Relaxed structures: Pt4Ni5

Films of Pt4Ni5 with (110) faces were cut to different thicknesses. Each has the bulk's composition, and bare surfaces. Indices refer to the conventional cell of the ordered crystal (C2/m). On the cubic axes of the simpler crystal in which Ni and Pt aren't told apart, (110) is of the type {311}. The in-plane lattice was held at the bulk's, and all atoms relaxed.

Pt4Ni5 (C2/m), spin-polarized, relaxed in r2SCAN:
{"group": "C2/m", "cell": {"a": 8.353, "b": 3.69, "c": 7.972, "beta": 108.98}, "sites": [["Ni", "2a", 0, 0, 0], ["Ni", "4i", 0.0016, 0, 0.3313], ["Ni", "4i", 0.1669, 0.5, 0.2202], ["Pt", "4i", 0.1555, 0.5, 0.8881], ["Pt", "4i", 0.1669, 0.5, 0.5581]]}

Pt4Ni5 (C2/m), spin-polarized, relaxed in PBEsol:
{"group": "C2/m", "cell": {"a": 8.29, "b": 3.674, "c": 7.881, "beta": 108.67}, "sites": [["Ni", "2a", 0, 0, 0], ["Ni", "4i", 0.0015, 0, 0.3307], ["Ni", "4i", 0.1672, 0.5, 0.2207], ["Pt", "4i", 0.1575, 0.5, 0.8885], ["Pt", "4i", 0.1669, 0.5, 0.5575]]}

The (110) surface of Pt4Ni5 (C2/m), 6.7 Å film, spin-polarized, relaxed in r2SCAN:
18
Lattice="4.5663 0.0136 0 -2.2174 7.6056 0 0 0 18.6064" pbc="T T F"
Pt 0.679 1.192 6.514
Pt 1.42 3.764 6.509
Ni 2.183 6.261 6.618
Ni 3.07 0.457 7.635
Ni -0.743 2.97 7.632
Ni 0.094 5.588 7.671
Ni 1.534 2.311 8.621
Pt 2.381 4.859 8.66
Pt -1.311 7.379 8.734
Pt 3.735 1.622 9.872
Pt 0.043 4.141 9.946
Ni 0.889 6.689 9.986
Ni 2.329 3.413 10.936
Ni 1.571 0.938 10.972
Ni -1.399 6.018 10.975
Ni 0.24 2.74 11.988
Pt 3.962 0.204 12.092
Pt 1.004 5.237 12.098

The (110) surface of Pt4Ni5 (C2/m), 6.7 Å film, spin-polarized, relaxed in PBEsol:
18
Lattice="4.5338 -0.001 0 -2.2257 7.5362 0 0 0 18.6064" pbc="T T F"
Pt 0.688 1.16 6.601
Pt 1.429 3.686 6.584
Ni 2.209 6.224 6.697
Ni 3.016 0.446 7.619
Ni -0.789 2.966 7.598
Ni 0.053 5.524 7.637
Ni 1.547 2.277 8.73
Pt 2.334 4.802 8.733
Pt -1.362 7.299 8.793
Pt 3.74 1.604 9.813
Pt 0.044 4.1 9.873
Ni 0.831 6.625 9.877
Ni 1.587 0.921 10.987
Ni 2.325 3.379 10.969
Ni -1.367 5.937 11.008
Ni 0.169 2.679 11.909
Pt 3.915 0.206 12.006
Pt 0.949 5.217 12.022

The (110) surface of Pt4Ni5 (C2/m), 10.0 Å film, spin-polarized, relaxed in r2SCAN:
27
Lattice="4.5663 0.0136 0 -2.2174 7.6056 0 0 0 21.9335" pbc="T T F"
Pt 0.685 1.157 6.529
Pt 1.434 3.737 6.52
Ni 2.213 6.268 6.611
Ni 3.068 0.434 7.629
Ni -0.753 2.967 7.584
Ni 0.1 5.579 7.633
Ni 1.555 2.306 8.638
Pt 2.373 4.853 8.684
Pt -1.321 7.37 8.768
Pt 3.768 1.634 9.832
Pt 0.06 4.13 9.872
Ni 0.883 6.699 9.865
Ni 1.572 0.926 10.967
Ni 2.338 3.438 10.972
Ni -1.412 6.019 10.961
Pt 3.942 0.231 12.102
Ni 0.043 2.758 12.069
Pt 0.867 5.327 12.061
Pt 2.247 2.087 13.166
Pt 3.12 4.617 13.249
Ni -0.629 7.151 13.295
Ni 0.075 1.417 14.305
Ni 0.827 3.878 14.301
Ni 1.679 6.49 14.35
Ni 3.28 3.202 15.322
Pt 2.459 0.694 15.404
Pt -0.508 5.72 15.413

The (110) surface of Pt4Ni5 (C2/m), 10.0 Å film, spin-polarized, relaxed in PBEsol:
27
Lattice="4.5338 -0.001 0 -2.2257 7.5362 0 0 0 21.9335" pbc="T T F"
Pt 0.687 1.155 6.598
Pt 1.431 3.679 6.595
Ni 2.203 6.221 6.69
Ni 3.019 0.445 7.624
Ni -0.791 2.961 7.595
Ni 0.05 5.523 7.634
Ni 1.56 2.271 8.744
Pt 2.339 4.801 8.741
Pt -1.356 7.297 8.789
Pt 3.76 1.594 9.828
Pt 0.058 4.091 9.857
Ni 0.846 6.629 9.873
Ni 1.558 0.911 10.967
Ni 2.305 3.403 10.963
Ni -1.415 5.956 10.971
Pt 3.89 0.228 12.106
Ni 0.044 2.73 12.061
Pt 0.832 5.268 12.076
Pt 2.246 2.062 13.144
Pt 3.085 4.557 13.193
Ni -0.67 7.088 13.189
Ni 0.097 1.378 14.309
Ni 0.839 3.835 14.299
Ni 1.681 6.398 14.339
Ni 3.221 3.137 15.244
Pt 2.428 0.667 15.335
Pt -0.541 5.68 15.339

The (110) surface of Pt4Ni5 (C2/m), 13.3 Å film, spin-polarized, relaxed in r2SCAN:
36
Lattice="4.5663 0.0136 0 -2.2174 7.6056 0 0 0 25.2606" pbc="T T F"
Pt 0.682 1.152 6.518
Pt 1.429 3.73 6.503
Ni 2.203 6.255 6.605
Ni 3.06 0.431 7.616
Ni -0.757 2.958 7.576
Ni 0.086 5.568 7.615
Ni 1.547 2.297 8.623
Pt 2.375 4.851 8.664
Pt -1.329 7.362 8.765
Pt 3.759 1.624 9.826
Pt 0.064 4.118 9.868
Ni 0.871 6.693 9.853
Ni 2.333 3.437 10.941
Ni -1.413 6.007 10.94
Ni 1.566 0.918 10.954
Pt 3.931 0.239 12.107
Ni 0.068 2.762 12.065
Pt 0.866 5.312 12.076
Pt 2.282 2.082 13.153
Pt 3.129 4.614 13.184
Ni -0.639 7.151 13.195
Ni 0.081 1.389 14.306
Ni 0.843 3.905 14.32
Ni 1.662 6.49 14.32
Pt 2.453 0.697 15.435
Ni 3.125 3.233 15.407
Pt -0.635 5.794 15.393
Pt 0.758 2.551 16.496
Ni 0.099 0.01 16.638
Pt 1.62 5.075 16.597
Ni 3.153 1.89 17.644
Ni -0.657 4.344 17.645
Ni 0.186 6.955 17.685
Pt 0.964 1.155 18.743
Ni 1.793 3.671 18.656
Pt 2.567 6.196 18.757

The (110) surface of Pt4Ni5 (C2/m), 13.3 Å film, spin-polarized, relaxed in PBEsol:
36
Lattice="4.5338 -0.001 0 -2.2257 7.5362 0 0 0 25.2606" pbc="T T F"
Pt 0.685 1.154 6.602
Pt 1.43 3.68 6.595
Ni 2.202 6.221 6.695
Ni 3.014 0.446 7.621
Ni -0.796 2.965 7.587
Ni 0.046 5.522 7.634
Ni 1.558 2.271 8.745
Pt 2.336 4.8 8.743
Pt -1.357 7.296 8.797
Pt 3.76 1.595 9.822
Pt 0.058 4.089 9.86
Ni 0.846 6.627 9.865
Ni 1.564 0.914 10.971
Ni 2.308 3.396 10.965
Ni -1.415 5.952 10.972
Pt 3.896 0.228 12.097
Ni 0.057 2.726 12.069
Pt 0.837 5.264 12.077
Pt 2.266 2.05 13.163
Pt 3.099 4.55 13.184
Ni -0.655 7.089 13.192
Ni 0.064 1.364 14.289
Ni 0.817 3.863 14.288
Ni 1.628 6.418 14.296
Pt 2.402 0.683 15.439
Ni 3.09 3.187 15.395
Pt -0.656 5.726 15.401
Ni 0.069 0.007 16.516
Pt 0.759 2.519 16.463
Pt 1.6 5.014 16.518
Ni 3.147 1.832 17.639
Ni -0.644 4.293 17.627
Ni 0.197 6.85 17.674
Ni 1.734 3.593 18.566
Pt 0.943 1.125 18.659
Pt 2.506 6.135 18.666
